Relaxed structures: Hf2TiCrN4

The Ti and Hf atoms of Hf2TiCrN4 were arranged in different patterns on the sites that they share. All patterns used one cell of 16 atoms with 6 of these sites, and the atoms and the lattice relaxed.

Hf2TiCrN4 (Cmmm), spin-polarized, relaxed in r2SCAN (VASP) (doubtful):
{"group": "Cmmm", "cell": {"a": 6.208, "b": 8.75, "c": 3.119}, "sites": [["Cr", "2c", 0, 0.5, 0.5], ["Hf", "4e", 0.25, 0.25, 0], ["N", "4g", 0.2439, 0.5, 0], ["N", "4j", 0, 0.2548, 0.5], ["Ti", "2d", 0, 0, 0.5]]}

Hf2TiCrN4 (Cmmm), spin-polarized, relaxed in PBEsol (Quantum ESPRESSO):
{"group": "Cmmm", "cell": {"a": 6.14, "b": 8.668, "c": 3.095}, "sites": [["Cr", "2c", 0, 0.5, 0.5], ["Hf", "4e", 0.25, 0.25, 0], ["N", "4g", 0.2478, 0.5, 0], ["N", "4j", 0, 0.2507, 0.5], ["Ti", "2d", 0, 0, 0.5]]}

Hf2TiCrN4 (Imma), Imma order with 62% unlike pairs, spin-polarized, relaxed in PBEsol (Quantum ESPRESSO):
{"group": "Imma", "cell": {"a": 6.217, "b": 8.661, "c": 6.042}, "sites": [["Cr", "4c", 0.25, 0.25, 0.25], ["Hf", "4b", 0, 0, 0.5], ["Hf", "4d", 0.25, 0.25, 0.75], ["N", "4e", 0, 0.25, 0.0109], ["N", "4e", 0, 0.25, 0.4905], ["N", "8g", 0.25, 0.0032, 0.25], ["Ti", "4a", 0, 0, 0]]}

Hf2TiCrN4 (Imma), Imma order with 46% unlike pairs, spin-polarized, relaxed in r2SCAN (VASP):
{"group": "Imma", "cell": {"a": 6.152, "b": 6.2, "c": 8.749}, "sites": [["Cr", "4b", 0, 0, 0.5], ["Hf", "4a", 0, 0, 0], ["Hf", "4d", 0.25, 0.25, 0.75], ["N", "8h", 0, 0.0047, 0.2548], ["N", "8i", 0.2406, 0.25, 0.4975], ["Ti", "4c", 0.25, 0.25, 0.25]]}

Hf2TiCrN4 (Imma), Imma order with 46% unlike pairs, spin-polarized, relaxed in PBEsol (Quantum ESPRESSO):
{"group": "Imma", "cell": {"a": 6.047, "b": 6.196, "c": 8.64}, "sites": [["Cr", "4b", 0, 0, 0.5], ["Hf", "4a", 0, 0, 0], ["Hf", "4d", 0.25, 0.25, 0.75], ["N", "8h", 0, 0.0079, 0.2536], ["N", "8i", 0.2394, 0.25, 0.4957], ["Ti", "4c", 0.25, 0.25, 0.25]]}

Hf2TiCrN4 (P2/m), spin-polarized, relaxed in r2SCAN (VASP):
{"group": "P2/m", "cell": {"a": 5.268, "b": 3.116, "c": 5.41, "beta": 110.02}, "sites": [["Cr", "1h", 0.5, 0.5, 0.5], ["Hf", "1b", 0, 0.5, 0], ["Hf", "1c", 0, 0, 0.5], ["N", "2m", 0.261, 0, 0.2569], ["N", "2n", 0.2582, 0.5, 0.7495], ["Ti", "1d", 0.5, 0, 0]]}

Hf2TiCrN4 (P2/m), spin-polarized, relaxed in PBEsol (Quantum ESPRESSO):
{"group": "P2/m", "cell": {"a": 5.199, "b": 3.112, "c": 5.334, "beta": 110.26}, "sites": [["Cr", "1h", 0.5, 0.5, 0.5], ["Hf", "1b", 0, 0.5, 0], ["Hf", "1c", 0, 0, 0.5], ["N", "2m", 0.2639, 0, 0.2562], ["N", "2n", 0.2597, 0.5, 0.7534], ["Ti", "1d", 0.5, 0, 0]]}
